Crystal record: Sn2Ge4SeTe5 (P3m1)

The starting structure is that of GeTe (Fm-3m), with 1/6 of the Te replaced by Se and 1/3 of the Ge replaced by Sn in one ordered arrangement.

How was it computed?
Our DFT code relaxed the cell in PBEsol, with our DFT code's soft PAW datasets, plane waves to 420 eV, Gaussian smearing of 0.1 eV. That geometry also served for the hybrid HSE06 (VASP). A copy was also relaxed with the machine-learned potential PET-MAD-S 1.6.

Computing times, on virtual CPUs of a shared AMD EPYC server
Method | k-points | One run
PBEsol (our DFT code) | 8×8×2 | 95 s on 1 CPU
r2SCAN (our DFT code) | 8×8×2 | 65 s on 1 CPU
TASK (VASP) | 8×8×2 | not given
HSE06 (VASP) | 5×5×1 | not given
HISS (our DFT code) | 8×8×2 | 81 s on 8 CPUs
PET-MAD-S 1.6 | n/a | under 1 s on 1 CPU
One run is the wall time to compute the 12-atom cell from scratch, at fixed geometry with those k-points, plus any analysis of its bands, orbitals and charges, which differs between methods.

Spin-orbit coupling is left out of the properties listed below, though the crystal holds Te.

What does the calculation predict?
Band gap (eV): PBEsol gives 0.37, HSE06 gives 0.58
Formation energy (eV/atom): PBEsol gives −0.179, PET-MAD-S 1.6 gives −0.133
Volume per atom (Å³): PBEsol gives 27.02, PET-MAD-S 1.6 gives 28.95
Bulk modulus (GPa): PBEsol gives 43, PET-MAD-S 1.6 gives 28

In PBEsol the gap is nearly direct; the conduction edge is mainly Ge p and Sn p.

What is known of its stability?
The polar vibrations of monochalcogenides of Ge, Sn or Pb are sensitive to the pseudopotential, the basis and, with a narrow gap or none, the k-mesh. Under one functional, two programs can differ on them by tens of cm⁻¹, and even on whether the cell is stable, so a difference between methods needn't come from the functional. At 0 K, PBEsol finds no imaginary vibration at the zone centre.

Where are the atoms?
The crystal is trigonal (P3m1). Its primitive cell in POSCAR format:
Sn2Ge4SeTe5
1.0
4.2096 0 0
-2.1048 3.6457 0
0 0 21.1283
Ge Se Sn Te
4 1 2 5
Direct
0 0 0.9921
0 0 0.5048
0.3333 0.6667 0.6668
0.6667 0.3333 0.8293
0.6667 0.3333 0.0751
0.3333 0.6667 0.1452
0.6667 0.3333 0.3307
0 0 0.2475
0.3333 0.6667 0.4339
0.6667 0.3333 0.5957
0 0 0.7581
0.3333 0.6667 0.9209